SrCdCoAs2 (P4/nmm)

This crystal was modelled from SrAgCoAs2 (P4/nmm; itself made from SrPt2As2 by substitution) by replacing Ag by Cd.

We optimised the atoms and lattice with plane-wave PBE in VASP, keeping the symmetry. For comparison we relaxed it with the machine-learned potential PET-OMat-S.

Computing times, on virtual CPUs of a shared server
Method | k-points | One run
PBE (VASP) | 8×8×3 | 3.6 min on 2 CPUs
PET-OMat-S | n/a | under 1 s on 1 CPU
One run is the wall time to compute the 10-atom cell from scratch, at fixed geometry with those k-points, plus any analysis of its bands, orbitals and charges, which differs between methods.

The density of states is a broadened average over interpolated bands, and can be 20% or more from the value at the Fermi level itself. The properties listed below are for a state with no moment on Co. A review of the runs doubts the density of states, as the average over energy may be far from the value at the Fermi level itself, and can even change the other way.

The crystal is tetragonal (P4/nmm). Its primitive cell in JSON:
{"lattice_angstrom": [[4.4015, 0.0, 0.0], [0.0, 4.4015, 0.0], [0.0, 0.0, 10.5849]], "species": ["Co", "Co", "As", "As", "As", "As", "Sr", "Sr", "Cd", "Cd"], "fractional": [[0.0, 0.5, 0.5978], [0.5, 0.0, 0.4022], [0.0, 0.5, 0.8191], [0.5, 0.0, 0.1809], [0.5, 0.5, 0.5], [0.0, 0.0, 0.5], [0.0, 0.5, 0.2787], [0.5, 0.0, 0.7213], [0.5, 0.5, 0.0], [0.0, 0.0, 0.0]]}

Formation energy (eV/atom): PBE gives −0.549, PET-OMat-S gives −0.538
Volume per atom (Å³): PBE gives 20.51, PET-OMat-S gives 20.47
Bulk modulus (GPa): PET-OMat-S gives 69
Density of states at E_F (states/eV per atom): PBE gives 0.42

It has no band gap in PBE, and the states at the Fermi level are mainly Co d.

At 0 K, PET-OMat-S finds no imaginary vibration in a supercell of 40 atoms.